HfRhPtMg (I-4m2)

HfRhPtMg was built from HfRhPtAl (I-4m2) by replacing Al by Mg.

We optimised the atoms and lattice with plane-wave PBEsol, keeping the symmetry. For comparison we relaxed it with the hybrid HSE06.

Computing times, on virtual CPUs of a shared AMD EPYC server
Method | k-points | One run
PBEsol | 12×12×12 | 63 s on 1 CPU
r2SCAN | 12×12×12 | 90 s on 1 CPU
HSE06 | 10×10×10 | 70 s on 8 CPUs
PBEsol+DMFT (w2dynamics) | 14×14×14 | not given
One run is the wall time to compute the 4-atom cell from scratch, at fixed geometry with those k-points, plus any analysis of its bands, orbitals and charges, which differs between methods. DMFT's k-points and times are for primitive cells, which can have fewer atoms, and one run covers its bands and all the iterations of its loop.

The plasma energy is the unscreened one, from the bands' slopes on the Fermi surface, which was sampled on a fine grid of its own, and not on the k-mesh. It is not the plasmon's energy, which is shifted by transitions between bands. Among metals that have been measured, Drude fits to optical data mostly come within 10% of such values for simple and noble metals. They are up to about 40% lower for transition metals and their compounds, and lower still for strongly correlated ones. The mean over directions is a root mean square, and can be far from the value in any one direction: here the values in the basal plane and along c differ by a factor of up to 3.0. Spin-orbit coupling can matter with Hf and Pt: in tests on metals with 5d elements, it lowered the plasma energy by 5% typically and 17% at most. The resistivity is only the part that phonons cause in a perfect, ordered crystal, by the Boltzmann equation with harmonic phonons and no thermal expansion. In tests, half of 74 compounds measured 1.1 to 2 times r2SCAN's value, or 1.2 to 2.1 times PBEsol's, in part from their defects. A quarter measured more, carbides often several times as much, and a few about a third less than was computed. Spin-orbit coupling is left out, and can matter with Hf or Pt: in tests with Ta, W, Re, Ir and Pt, leaving it out put the resistivity 4 to 36% low. The mean over directions is the inverse of the mean conductivity, and is near a polycrystal's value. HSE06 tends to make a metal's bands too wide and its moments too large, so a GGA is often nearer to measurement.

Method | Formation energy (eV/atom) | Volume per atom (Å³) | Resistivity from phonons at 300 K (mean over directions), in μΩ cm | Drude plasma energy (mean over directions), in eV
PBEsol | −0.885 | 16.09 | 9.2 | 4.90
HSE06 | −1.077 | 16.28 | n/a | n/a

It has no band gap in PBEsol. It has none in HSE06 either. Dynamical mean-field theory (PBEsol+DMFT in w2dynamics; U = 4.5 eV and J = 0.67 eV on Rh d) describes the paramagnet at 600 K. Such results depend on U and J. The paramagnet is a Fermi liquid. It has a mass enhancement of 1.0 and no large unscreened d moment.

At 0 K, PBEsol finds no imaginary vibration in a supercell of 500 atoms.

The crystal is tetragonal (I-4m2). Its primitive cell in POSCAR format:
HfRhPtMg
1.0
-2.1418 2.1418 3.508
2.1418 -2.1418 3.508
2.1418 2.1418 -3.508
Mg Rh Hf Pt
1 1 1 1
Direct
0.5 0.5 0
0.25 0.75 0.5
0 0 0
0.75 0.25 0.5